Relaxed structures: MgSnSb

One point defect at a time was put into MgSnSb: Mg vacancy (site 1 of 2); Sn vacancy (site 2 of 2); Mg-on-Sn antisite (site 2 of 2). The perfect cell has 24 atoms. Its lattice was held, and the atoms relaxed.

MgSnSb (P1), relaxed in PBEsol:
24
Lattice="9.4201 -0.0231 0.0018 -4.422 -8.3509 -0.0004 3.5102 -0.7132 -9.6803" pbc="T T T"
Mg 2.482 -6.99 -7.388
Mg 7.192 -7.001 -7.387
Mg 4.693 -2.814 -7.388
Mg 9.403 -2.826 -7.387
Sb 4.846 -5.555 -6.918
Sb 0.136 -5.543 -6.919
Sb 2.347 -1.368 -6.919
Sb 7.057 -1.38 -6.918
Sn 0.737 -5.351 -4.156
Sn 5.447 -5.363 -4.155
Sn 2.948 -1.176 -4.156
Sn 7.658 -1.187 -4.155
Sn -1.596 -6.759 -3.288
Sn 3.114 -6.771 -3.288
Sn 0.615 -2.584 -3.288
Sn 5.325 -2.596 -3.287
Sb -2.088 -6.954 -0.517
Sb 2.622 -6.965 -0.516
Sb 0.123 -2.778 -0.516
Sb 4.833 -2.79 -0.516
Mg 2.468 -4.215 -0.004
Mg 7.178 -4.226 -0.004
Mg 9.389 -0.051 -0.003
Mg 4.679 -0.039 -0.004

A neutral Mg vacancy (site 1 of 2) in MgSnSb (P1), 24-atom cell, relaxed in PBEsol:
23
Lattice="9.4201 -0.0231 0.0018 -4.422 -8.3509 -0.0004 3.5102 -0.7132 -9.6803" pbc="T T T"
Mg 2.746 -6.816 -7.623
Mg 9.696 -2.732 -7.577
Mg 7.451 -6.939 -7.51
Mg 4.938 -2.736 -7.484
Sb 0.366 -5.461 -6.987
Sb 7.291 -1.276 -6.953
Sb 5.105 -5.495 -6.913
Sb 2.594 -1.308 -6.835
Sn 0.505 -5.386 -4.189
Sn 5.273 -5.373 -4.105
Sn 7.516 -1.187 -4.149
Sn 2.751 -1.214 -4.02
Sn 2.893 -6.775 -3.248
Sn 5.193 -2.613 -3.174
Sn -1.793 -6.767 -3.137
Sn 0.39 -2.663 -3.095
Sb 2.535 -7.018 -0.455
Sb -2.206 -6.801 -0.382
Sb -0.174 -2.999 -0.361
Sb 5.02 -2.985 -0.411
Mg 4.517 -0.165 -0.188
Mg 2.444 -4.168 -0.141
Mg 9.373 -0.175 -0.137

A neutral Mg vacancy (site 1 of 2) in MgSnSb (P1), 24-atom cell, relaxed in r2SCAN (doubtful):
23
Lattice="9.4446 -0.0351 -0.0088 -4.4229 -8.3605 0.0052 3.5311 -0.7183 -9.8326" pbc="T T T"
Mg 2.656 -6.861 -7.707
Mg 9.686 -2.857 -7.699
Mg 4.939 -2.754 -7.579
Mg 7.383 -6.995 -7.55
Sb 7.318 -1.318 -7.065
Sb 0.296 -5.537 -7.01
Sb 5.041 -5.522 -7.02
Sb 2.557 -1.359 -6.967
Sn 7.546 -1.205 -4.253
Sn 0.522 -5.4 -4.226
Sn 5.292 -5.391 -4.207
Sn 2.781 -1.214 -4.155
Sn 2.926 -6.797 -3.307
Sn -1.79 -6.78 -3.195
Sn 0.424 -2.644 -3.183
Sn 5.214 -2.621 -3.247
Sb 2.642 -6.988 -0.505
Sb 5.002 -2.887 -0.483
Sb -2.118 -6.869 -0.44
Sb -0.046 -2.923 -0.443
Mg 2.5 -4.173 -0.085
Mg -0.007 -0.099 -0.074
Mg 4.648 -0.089 -0.122

A neutral Sn vacancy (site 2 of 2) in MgSnSb (P1), 24-atom cell, relaxed in PBEsol:
23
Lattice="9.4201 -0.0231 0.0018 -4.422 -8.3509 -0.0004 3.5102 -0.7132 -9.6803" pbc="T T T"
Mg -0.761 -8.912 -9.455
Mg 9.353 -2.901 -7.462
Mg 7.022 -6.959 -7.171
Mg 2.743 -6.847 -7.23
Mg 4.689 -3.014 -7.145
Sb 7.053 -1.345 -7.104
Sb 0.163 -5.638 -6.997
Sb 2.304 -1.436 -6.973
Sb 4.935 -5.551 -5.673
Sn 7.575 -1.297 -4.284
Sn 0.548 -5.463 -4.186
Sn 2.793 -1.24 -4.192
Sn 5.191 -2.733 -3.581
Sn 3.068 -6.79 -3.494
Sn -1.867 -6.809 -3.402
Sn 0.503 -2.707 -3.261
Sb 4.917 -2.771 -0.757
Sb -1.905 -6.937 -0.573
Sb 2.829 -6.776 -0.544
Mg 2.468 -4.026 -0.369
Sb 0.067 -2.606 -0.405
Mg 0.507 -8.342 -0.309
Mg -2.202 -4.207 -0.038

A neutral Sn vacancy (site 2 of 2) in MgSnSb (P1), 24-atom cell, relaxed in r2SCAN (doubtful):
23
Lattice="9.4446 -0.0351 -0.0088 -4.4229 -8.3605 0.0052 3.5311 -0.7183 -9.8326" pbc="T T T"
Mg -0.722 -9.057 -9.665
Mg 9.385 -2.855 -7.577
Mg 2.607 -7.052 -7.466
Sb 0.154 -5.597 -7.088
Sb 7.026 -1.487 -7.109
Sb 2.315 -1.381 -7.064
Mg 4.64 -3.011 -7.031
Mg 7.14 -6.977 -6.703
Sb 4.717 -5.686 -6.043
Sn 0.579 -5.415 -4.274
Sn 7.474 -1.263 -4.327
Sn 2.708 -1.235 -4.229
Sn 3.117 -6.754 -3.754
Sn 5.126 -2.61 -3.434
Sn -1.762 -6.826 -3.336
Sn 0.382 -2.66 -3.294
Sb 3.094 -6.778 -0.875
Mg 0.698 -8.204 -0.828
Sb 4.972 -2.652 -0.629
Sb -1.835 -7.014 -0.521
Mg 2.6 -4.085 -0.398
Sb 0.168 -2.747 -0.426
Mg -2.188 -4.226 -0.045

A neutral Mg-on-Sn antisite (site 2 of 2) in MgSnSb (P1), 24-atom cell, relaxed in PBEsol:
24
Lattice="9.4201 -0.0231 0.0018 -4.422 -8.3509 -0.0004 3.5102 -0.7132 -9.6803" pbc="T T T"
Mg 3.894 -9.071 -9.67
Mg 1.303 -4.893 -9.653
Mg 5.938 -4.947 -9.654
Mg 3.594 -0.732 -9.62
Mg 2.533 -7.022 -7.419
Mg 7.248 -7.009 -7.376
Mg 4.724 -2.877 -7.358
Mg 9.452 -2.852 -7.332
Sb 4.88 -5.617 -7.031
Sb 0.203 -5.579 -6.876
Sb 2.402 -1.39 -6.89
Sb 7.086 -1.424 -6.922
Mg 5.434 -5.271 -4.384
Sn 0.657 -5.393 -4.087
Sn 7.459 -1.158 -4.131
Sn 2.857 -1.135 -4.101
Sn -1.774 -6.72 -3.289
Sn 3.163 -6.705 -3.313
Sn 0.465 -2.557 -3.348
Sn 5.162 -2.644 -3.235
Sb 2.75 -6.967 -0.57
Sb 0.13 -2.746 -0.568
Sb -1.992 -6.95 -0.513
Sb 4.816 -2.783 -0.46

A neutral Mg-on-Sn antisite (site 2 of 2) in MgSnSb (P1), 24-atom cell, relaxed in r2SCAN (doubtful):
24
Lattice="9.4446 -0.0351 -0.0088 -4.4229 -8.3605 0.0052 3.5311 -0.7183 -9.8326" pbc="T T T"
Mg 5.982 -4.966 -9.783
Mg 3.591 -0.733 -9.798
Mg 2.631 -6.996 -7.558
Mg 7.328 -7.018 -7.484
Mg 9.518 -2.856 -7.496
Mg 4.802 -2.84 -7.477
Sb 4.985 -5.581 -7.116
Sb 0.275 -5.574 -6.981
Sb 2.454 -1.385 -6.993
Sb 7.174 -1.393 -7.013
Mg 5.376 -5.342 -4.426
Sn 0.611 -5.42 -4.169
Sn 2.828 -1.166 -4.179
Sn 7.457 -1.194 -4.202
Sn 0.439 -2.586 -3.372
Sn -1.813 -6.759 -3.316
Sn 3.101 -6.753 -3.325
Sn 5.144 -2.679 -3.291
Sb 2.737 -6.985 -0.572
Sb 0.164 -2.746 -0.58
Sb -1.996 -6.949 -0.521
Sb 4.851 -2.804 -0.5
Mg -2.191 -4.174 -0.001
Mg 4.786 -0.033 -0.029
